Relaxed structures: VAu

One point defect at a time was put into VAu: V vacancy; Au-on-V antisite; Au vacancy. The perfect cell has 32 atoms. Its lattice was held, and the atoms relaxed.

VAu (P4/nmm), relaxed in r2SCAN:
{"group": "P4/nmm", "origin": 2, "cell": {"a": 3.17, "c": 6.126}, "sites": [["Au", "2c", 0.25, 0.25, 0.6443], ["V", "2c", 0.25, 0.25, 0.1023]]}

VAu (P4/nmm), relaxed in PBEsol:
{"group": "P4/nmm", "origin": 2, "cell": {"a": 3.166, "c": 6.001}, "sites": [["Au", "2c", 0.25, 0.25, 0.6428], ["V", "2c", 0.25, 0.25, 0.1039]]}

VAu (P4/nmm), relaxed in r2SCAN+rVV10:
{"group": "P4/nmm", "origin": 2, "cell": {"a": 3.167, "c": 6.06}, "sites": [["Au", "2c", 0.25, 0.25, 0.6434], ["V", "2c", 0.25, 0.25, 0.1044]]}

A neutral V vacancy in VAu (P4/nmm), 32-atom cell, relaxed in r2SCAN:
{"group": "I4mm", "cell": {"a": 8.967, "c": 12.251}, "sites": [["Au", "2a", 0, 0, 0.2016], ["Au", "2a", 0, 0, 0.7091], ["Au", "4b", 0, 0.5, 0.1937], ["Au", "8c", 0.2466, 0.2466, 0.1971], ["Au", "8d", 0, 0.2375, 0.0451], ["Au", "8d", 0, 0.2465, 0.5557], ["V", "2a", 0, 0, 0.4248], ["V", "4b", 0, 0.5, 0.4289], ["V", "8c", 0.249, 0.249, 0.4292], ["V", "8d", 0, 0.2553, 0.821], ["V", "8d", 0, 0.2553, 0.3252]]}

A neutral V vacancy in VAu (P4/nmm), 32-atom cell, relaxed in PBEsol:
{"group": "I4mm", "cell": {"a": 8.955, "c": 12.002}, "sites": [["Au", "2a", 0, 0, 0.2021], ["Au", "2a", 0, 0, 0.7059], ["Au", "4b", 0, 0.5, 0.1937], ["Au", "8c", 0.2464, 0.2464, 0.1959], ["Au", "8d", 0, 0.2371, 0.0458], ["Au", "8d", 0, 0.2478, 0.5568], ["V", "2a", 0, 0, 0.4271], ["V", "4b", 0, 0.5, 0.4298], ["V", "8c", 0.2482, 0.2482, 0.4291], ["V", "8d", 0, 0.2528, 0.82], ["V", "8d", 0, 0.255, 0.3252]]}

A neutral V vacancy in VAu (P4/nmm), 32-atom cell, relaxed in r2SCAN+rVV10:
{"group": "I4mm", "cell": {"a": 8.958, "c": 12.119}, "sites": [["Au", "2a", 0, 0, 0.2018], ["Au", "2a", 0, 0, 0.7078], ["Au", "4b", 0, 0.5, 0.1931], ["Au", "8c", 0.2465, 0.2465, 0.1964], ["Au", "8d", 0, 0.2372, 0.0457], ["Au", "8d", 0, 0.2469, 0.5562], ["V", "2a", 0, 0, 0.4266], ["V", "4b", 0, 0.5, 0.4296], ["V", "8c", 0.2491, 0.2491, 0.4298], ["V", "8d", 0, 0.2541, 0.8202], ["V", "8d", 0, 0.2555, 0.3246]]}

A neutral Au-on-V antisite in VAu (P4/nmm), 32-atom cell, relaxed in r2SCAN:
{"group": "I4mm", "cell": {"a": 8.967, "c": 12.251}, "sites": [["Au", "2a", 0, 0, 0.198], ["Au", "2a", 0, 0, 0.6959], ["Au", "2a", 0, 0, 0.9258], ["Au", "4b", 0, 0.5, 0.1957], ["Au", "8c", 0.2495, 0.2495, 0.1983], ["Au", "8d", 0, 0.2485, 0.5519], ["Au", "8d", 0, 0.2568, 0.0555], ["V", "2a", 0, 0, 0.4247], ["V", "4b", 0, 0.5, 0.4255], ["V", "8c", 0.2449, 0.2449, 0.9292], ["V", "8d", 0, 0.2498, 0.3233], ["V", "8d", 0, 0.2622, 0.8202]]}

A neutral Au-on-V antisite in VAu (P4/nmm), 32-atom cell, relaxed in PBEsol:
{"group": "I4mm", "cell": {"a": 8.955, "c": 12.002}, "sites": [["Au", "2a", 0, 0, 0.198], ["Au", "2a", 0, 0, 0.6948], ["Au", "2a", 0, 0, 0.9266], ["Au", "4b", 0, 0.5, 0.1952], ["Au", "8c", 0.2497, 0.2497, 0.1971], ["Au", "8d", 0, 0.2493, 0.553], ["Au", "8d", 0, 0.2561, 0.0561], ["V", "2a", 0, 0, 0.4264], ["V", "4b", 0, 0.5, 0.4263], ["V", "8c", 0.246, 0.246, 0.9295], ["V", "8d", 0, 0.2502, 0.3228], ["V", "8d", 0, 0.2609, 0.8193]]}

A neutral Au-on-V antisite in VAu (P4/nmm), 32-atom cell, relaxed in r2SCAN+rVV10:
{"group": "I4mm", "cell": {"a": 8.958, "c": 12.119}, "sites": [["Au", "2a", 0, 0, 0.1974], ["Au", "2a", 0, 0, 0.6954], ["Au", "2a", 0, 0, 0.9264], ["Au", "4b", 0, 0.5, 0.1954], ["Au", "8c", 0.2497, 0.2497, 0.1976], ["Au", "8d", 0, 0.2487, 0.5523], ["Au", "8d", 0, 0.2565, 0.0561], ["V", "2a", 0, 0, 0.4258], ["V", "4b", 0, 0.5, 0.4266], ["V", "8c", 0.2448, 0.2448, 0.93], ["V", "8d", 0, 0.2495, 0.3222], ["V", "8d", 0, 0.2618, 0.8196]]}

A neutral Au vacancy in VAu (P4/nmm), 32-atom cell, relaxed in r2SCAN:
{"group": "I4mm", "cell": {"a": 8.967, "c": 12.251}, "sites": [["Au", "2a", 0, 0, 0.696], ["Au", "4b", 0, 0.5, 0.1983], ["Au", "8c", 0.2499, 0.2499, 0.6979], ["Au", "8d", 0, 0.24, 0.0591], ["Au", "8d", 0, 0.252, 0.5498], ["V", "2a", 0, 0, 0.4202], ["V", "2a", 0, 0, 0.924], ["V", "4b", 0, 0.5, 0.4262], ["V", "8c", 0.2459, 0.2459, 0.9295], ["V", "8d", 0, 0.233, 0.3162], ["V", "8d", 0, 0.253, 0.8261]]}

A neutral Au vacancy in VAu (P4/nmm), 32-atom cell, relaxed in PBEsol:
{"group": "I4mm", "cell": {"a": 8.955, "c": 12.002}, "sites": [["Au", "2a", 0, 0, 0.695], ["Au", "4b", 0, 0.5, 0.1969], ["Au", "8c", 0.249, 0.249, 0.6971], ["Au", "8d", 0, 0.2383, 0.0609], ["Au", "8d", 0, 0.2517, 0.5501], ["V", "2a", 0, 0, 0.4205], ["V", "2a", 0, 0, 0.9237], ["V", "4b", 0, 0.5, 0.4268], ["V", "8c", 0.2453, 0.2453, 0.9303], ["V", "8d", 0, 0.233, 0.3151], ["V", "8d", 0, 0.2529, 0.8256]]}

A neutral Au vacancy in VAu (P4/nmm), 32-atom cell, relaxed in r2SCAN+rVV10:
{"group": "I4mm", "cell": {"a": 8.958, "c": 12.119}, "sites": [["Au", "2a", 0, 0, 0.6958], ["Au", "4b", 0, 0.5, 0.1972], ["Au", "8c", 0.2494, 0.2494, 0.6975], ["Au", "8d", 0, 0.2389, 0.0602], ["Au", "8d", 0, 0.2515, 0.55], ["V", "2a", 0, 0, 0.4202], ["V", "2a", 0, 0, 0.9247], ["V", "4b", 0, 0.5, 0.427], ["V", "8c", 0.2454, 0.2454, 0.9304], ["V", "8d", 0, 0.2335, 0.3151], ["V", "8d", 0, 0.2533, 0.8254]]}
